Computed properties of KGaH (R-3m)

The starting structure is a calculated one from the Alexandria database (agm002078462).

Method
The geometry is from r2SCAN (VASP, 520 eV cutoff) under symmetry constraints. Values from PBEsol (Quantum ESPRESSO), the machine-learned potential MACE-MPA-0 and OFR2 (VASP) follow a separate relaxation.

Computing times, on virtual CPUs of a shared Intel Xeon server
Method | k-points | One run
r2SCAN (VASP) | 9×9×9 | not given
r2SCAN (GPAW) | 9×9×9 | 2.7 min on 8 CPUs
PBEsol (Quantum ESPRESSO) | 9×9×9 | not given
r2SCAN+rVV10 (VASP) | 9×9×9 | not given
OFR2 (VASP) | 9×9×9 | not given
HSE06 (VASP) | 8×8×8 | not given
MACE-MPA-0 | n/a | under 1 s on 1 CPU
One run is the wall time to compute the 6-atom cell from scratch, at fixed geometry with those k-points, plus any analysis of its bands, orbitals and charges, which differs between methods. HSE06 (VASP) takes its exact exchange from every second k-point along each axis.

OFR2 is an orbital-free form of r2SCAN, made for metals, which takes the density's Laplacian in place of the kinetic energy density.

Structure
{"space_group": "R-3m (No. 166, hexagonal axes)", "abc_angstrom": [4.681, 4.681, 20.46], "angles": [90, 90, 120], "sites": [["H", "6c", 0, 0, 0.2393], ["K", "6c", 0, 0, 0.0985], ["Ga", "6c", 0, 0, 0.324]]}

K has 4 H at 2.70 to 2.88 Å.

Properties
Property | r2SCAN | PBEsol | MACE-MPA-0 | OFR2
Formation energy (eV/atom) | −0.254 | −0.203 | −0.218 | −0.227
Volume per atom (Å³) | 21.57 | 21.11 | 21.79 | 20.75
Bulk modulus (GPa) | n/a | 21 | 20 | n/a
Shear modulus (GPa) | n/a | 15 | 12 | n/a
Debye temperature from elasticity (K) | n/a | 268 | 248 | n/a
Highest TO phonon at Γ (cm⁻¹) | n/a | 1264 | 1246 | n/a

It has no band gap in r2SCAN. It has none in HSE06 either. The hybrid r2SCAN0 in the program VASP has no result, as it ends with partly filled bands, in which exact exchange at long range can trap a run.

Stability
At 0 K, PBEsol finds no imaginary vibration at the zone centre.